Relaxed structures: Ga2AlAs3

One point defect at a time was put into Ga2AlAs3: Ga-on-Al antisite; Al-on-As antisite (next to 1 Al and 3 Ga). The perfect cell has 24 atoms. Its lattice was held, and the atoms relaxed.

Ga2AlAs3 (P21), relaxed in r2SCAN (VASP):
{"group": "P2_1", "cell": {"a": 4.001, "b": 6.588, "c": 10.569, "beta": 100.91}, "sites": [["Al", "2a", 0.2776, 0.5001, 0.555], ["As", "2a", 0.0554, 0.374, 0.1111], ["As", "2a", 0.2776, 0.8736, 0.5554], ["As", "2a", 0.3889, 0.3742, 0.7775], ["Ga", "2a", 0.0553, 0.9998, 0.111], ["Ga", "2a", 0.3891, 0.0003, 0.7781]]}

Ga2AlAs3 (P21), relaxed in PBEsol (GPAW):
{"group": "P2_1", "cell": {"a": 4.015, "b": 6.603, "c": 10.601, "beta": 100.92}, "sites": [["Al", "2a", 0.2776, 0.4998, 0.5549], ["As", "2a", 0.0555, 0.3742, 0.1111], ["As", "2a", 0.2773, 0.8734, 0.5551], ["As", "2a", 0.3888, 0.3745, 0.7771], ["Ga", "2a", 0.0554, 0.9998, 0.1111], ["Ga", "2a", 0.389, 0.0003, 0.7779]]}

A neutral Ga-on-Al antisite in Ga2AlAs3 (P21), 24-atom cell, relaxed in r2SCAN (VASP):
24
Lattice="-4.001 0 6.5883 -4.001 0 -6.5883 -2.0005 -10.3778 0" pbc="T T T"
As -4.002 -1.154 -5.758
Ga -4.001 -8.075 -3.294
Al -6.004 -4.617 -3.293
Ga -4.001 -1.151 -3.293
As -6.003 -9.225 -2.464
As -4 -5.763 -2.467
As -6 -2.308 -2.464
As -2 -2.308 -2.464
Ga -6.003 -9.225 0
Ga -2 -9.226 0
Al -8.002 -5.763 -0.003
Ga -4.001 -5.763 -0.004
Ga -5.999 -2.303 -0.001
Ga -2.002 -2.304 -0.001
As -8.003 -8.069 0.83
As -4.002 -8.071 0.828
As -6.003 -4.613 0.834
As -1.999 -4.614 0.833
As -4 -1.152 0.832
Ga -4.001 -8.074 3.291
Al -5.998 -4.616 3.296
Ga -4 -1.151 3.297
As -6.001 -9.224 4.124
As -4 -5.765 4.126

A neutral Ga-on-Al antisite in Ga2AlAs3 (P21), 24-atom cell, relaxed in PBEsol (GPAW):
24
Lattice="-4.0153 0 6.6028 -4.0153 0 -6.6028 -2.0076 -10.4096 0" pbc="T T T"
As -4.016 -1.158 -5.772
Ga -4.015 -8.098 -3.302
Al -6.026 -4.631 -3.298
Ga -4.015 -1.157 -3.3
As -6.024 -9.253 -2.472
As -4.014 -5.777 -2.475
As -6.021 -2.319 -2.471
As -2.007 -2.319 -2.472
Ga -6.025 -9.252 0
Ga -2.007 -9.253 0
Al -8.031 -5.779 0
Ga -4.016 -5.779 -0.004
Ga -6.021 -2.312 0
Ga -2.009 -2.313 -0.001
As -8.031 -8.09 0.829
As -4.016 -8.095 0.828
As -6.027 -4.629 0.838
As -2.005 -4.63 0.838
As -4.015 -1.156 0.832
Ga -4.015 -8.096 3.299
Al -6.019 -4.631 3.305
Ga -4.014 -1.157 3.305
As -6.022 -9.253 4.132
As -4.014 -5.779 4.137

A neutral Al-on-As antisite (next to 1 Al and 3 Ga) in Ga2AlAs3 (P21), 24-atom cell, spin-polarized, relaxed in r2SCAN (VASP):
24
Lattice="-4.001 0 6.5883 -4.001 0 -6.5883 -2.0005 -10.3778 0" pbc="T T T"
As -4.026 -1.148 -5.765
Ga -4.001 -8.087 -3.296
Al -5.999 -4.606 -3.253
Ga -4.012 -1.12 -3.325
As -6.011 -9.213 -2.465
As -6.002 -2.281 -2.456
As -4.006 -5.78 -2.449
Al -2 -2.298 -2.447
Ga -6 -9.233 -0.002
Ga -1.995 -9.229 -0.004
Al -8.023 -5.766 0.012
Al -3.982 -5.766 0.008
Ga -2.006 -2.351 0.006
Ga -6.003 -2.277 0.01
As -7.997 -8.077 0.831
As -4 -8.074 0.826
As -6.003 -4.622 0.786
As -3.979 -1.148 0.829
As -2.002 -4.636 0.891
Al -6.012 -4.718 3.228
Ga -3.99 -8.046 3.282
Ga -3.996 -1.11 3.272
As -5.98 -9.197 4.121
As -4.004 -5.748 4.144

A neutral Al-on-As antisite (next to 1 Al and 3 Ga) in Ga2AlAs3 (P21), 24-atom cell, spin-polarized, relaxed in PBEsol (GPAW):
24
Lattice="-4.0153 0 6.6028 -4.0153 0 -6.6028 -2.0076 -10.4096 0" pbc="T T T"
As -4.038 -1.146 -5.773
Ga -4.02 -8.109 -3.307
Ga -4.004 -1.134 -3.331
Al -6.024 -4.622 -3.244
As -6.031 -9.242 -2.468
As -4.018 -5.794 -2.45
As -6.02 -2.284 -2.46
Al -1.994 -2.333 -2.449
Ga -6.024 -9.26 -0.001
Ga -2.008 -9.253 -0.003
Al -8.063 -5.782 0.012
Al -3.992 -5.78 0.013
Ga -1.999 -2.364 0.001
Ga -6.021 -2.274 0.014
As -8.028 -8.098 0.829
As -4.019 -8.095 0.827
As -6.029 -4.636 0.768
As -3.982 -1.154 0.829
As -2.011 -4.652 0.91
Al -6.044 -4.734 3.211
Ga -4.006 -8.074 3.289
Ga -4.01 -1.114 3.278
As -6.009 -9.223 4.13
As -4.035 -5.758 4.152
